Triclinic NiSb2F12 from first principles

This crystal was built from MnSb2F12 (P-1) by replacing Mn by Ni.

How was it computed?
We optimised the atoms and lattice with plane-wave r2SCAN+rVV10 in VASP, keeping the symmetry. We then ran the hybrid HSE06 (VASP) and mBJ (VASP) on the result. For comparison we relaxed it with rev-vdW-DF2 (VASP).

Computing times, on virtual CPUs of a shared Intel Xeon server
Method | k-points | One run
r2SCAN+rVV10 (VASP) | 6×5×3 | 6.8 min on 16 CPUs
rev-vdW-DF2 (VASP) | 6×5×3 | 3.6 min on 16 CPUs
mBJ (VASP) | 6×5×3 | 22 min on 8 CPUs
HSE06 (VASP) | 3×3×2 | 5.7 min on 16 CPUs
One run is the wall time to compute the 15-atom cell from scratch, at fixed geometry with those k-points, plus any analysis of its bands, orbitals and charges, which differs between methods.

The spins were started parallel, and another order may lie lower.

Where are the atoms?
The crystal is triclinic (P-1). Its primitive cell in POSCAR format:
NiSb2F12
1.0
4.8762 0.0098 -0.0149
2.4006 4.7415 -0.004
0.0443 2.5135 8.0378
F Ni Sb
12 1 2
Direct
0.9559 0.2486 0.2142
0.0441 0.7514 0.7858
0.0429 0.753 0.129
0.5038 0.766 0.6275
0.4962 0.234 0.3725
0.9589 0.2459 0.5589
0.0411 0.7541 0.4411
0.4357 0.2381 0.6995
0.5643 0.7619 0.3005
0.54 0.756 0.9514
0.46 0.244 0.0486
0.9571 0.247 0.871
0.5 0.5 0.5
0.7618 0.0122 0.2329
0.2382 0.9878 0.7671

Ni has 6 F at 2.00 Å; Sb has 6 F at 1.85 to 1.96 Å.

What does the calculation predict?
Property | r2SCAN+rVV10 | HSE06 | rev-vdW-DF2 | mBJ
Band gap (eV) | 3.19 | 5.70 | 1.43 | 5.25
Formation energy (eV/atom) | −2.482 | n/a | −2.201 | n/a
Spin moment per atom (μB) | 0.13 | 0.13 | 0.13 | 0.13
Volume per atom (Å³) | 12.37 | n/a | 13.07 | n/a
Harmonic-mean electron mass (m_e) | n/a | n/a | n/a | 1.181

In r2SCAN+rVV10 the valence edge is mainly Ni d; the conduction edge is mainly Ni d.